Crystal record: Sr2Ni2Si3 (Cmcm)

The starting structure is that of Li2La2Ge3 (Cmcm), with Li replaced by Ni, La replaced by Sr, and Ge replaced by Si.

Method
VASP relaxed the atoms and the lattice in PBE, with PBE PAW potentials (Si, Ni_pv, Sr_sv), a 520 eV cutoff, Gaussian smearing of 0.1 eV and 6×4×6 k-points along the computed cell's own vectors. The spins are collinear and spin–orbit coupling is left out, so no moment has an orbital part. An atom's moment is the part within a sphere round it, so the atoms' moments needn't add up to the cell's.

Computing times, on virtual CPUs of a shared server
Method | k-points | Work | Runs | Total CPU time
PBE (VASP) | 6×4×6 | 1 cell of 14 atoms, relaxed | 6 | 6.4 h
A total includes any relaxation, mostly from another method's geometry, and further runs for band edges, spin states, other properties or references, whose cells and meshes can differ.

A machine-learned potential finds that the relaxed structure, once disturbed, distorts and gains about 54 meV per atom or more. The PBE formation energy is against the pure elements, each relaxed by the same method, and has no fitted corrections. In a test on known compounds, such values lay typically 0.05 eV per atom from measured enthalpies, and over 0.18 in one case of ten. It doesn't show whether the crystal is stable against other compounds.

Results
Property | Method and value
Net spin moment of the 14-atom cell | PBE gives 0.00 μB
Formation energy | PBE gives −0.325 eV/atom
Volume | PBE gives 19.07 Å³ per atom

In PBE the state given has no atom with a moment of 0.1 μB or more, and no gap or one of under 0.1 eV. Its spins started with sizes of 1.5 μB on Ni. The crystal was first relaxed from a start with parallel spins, and two other patterns of signs were then tried at that geometry. Both ended with much the same moments as the first. An order that wasn't tried may lie lower. The relaxation kept the symmetry of the atoms and their starting spins. Any distortions of under 0.02 Å were then averaged out.

Structure
The crystal is orthorhombic (Cmcm). Its 14-atom cell in JSON:
{"lattice_angstrom": [[4.473, 0.0, 0.0], [0.0, 0.0, 6.7621], [2.2365, -8.8261, 0.0]], "species": ["Si", "Si", "Si", "Si", "Si", "Si", "Ni", "Ni", "Ni", "Ni", "Sr", "Sr", "Sr", "Sr"], "fractional": [[0.0622, 0.0732, 0.8757], [0.9378, 0.5732, 0.1243], [0.9378, 0.9268, 0.1243], [0.0622, 0.4268, 0.8757], [0.2689, 0.25, 0.4622], [0.7311, 0.75, 0.5378], [0.1917, 0.5574, 0.6167], [0.8083, 0.0574, 0.3833], [0.8083, 0.4426, 0.3833], [0.1917, 0.9426, 0.6167], [0.4405, 0.25, 0.119], [0.5595, 0.75, 0.881], [0.6579, 0.25, 0.6842], [0.3421, 0.75, 0.3158]]}

Spin moments in μB, in the same order of atoms:
PBE: 0.00 0.00 0.00 0.00 0.00 0.00 0.00 0.00 0.00 0.00 0.00 0.00 0.00 0.00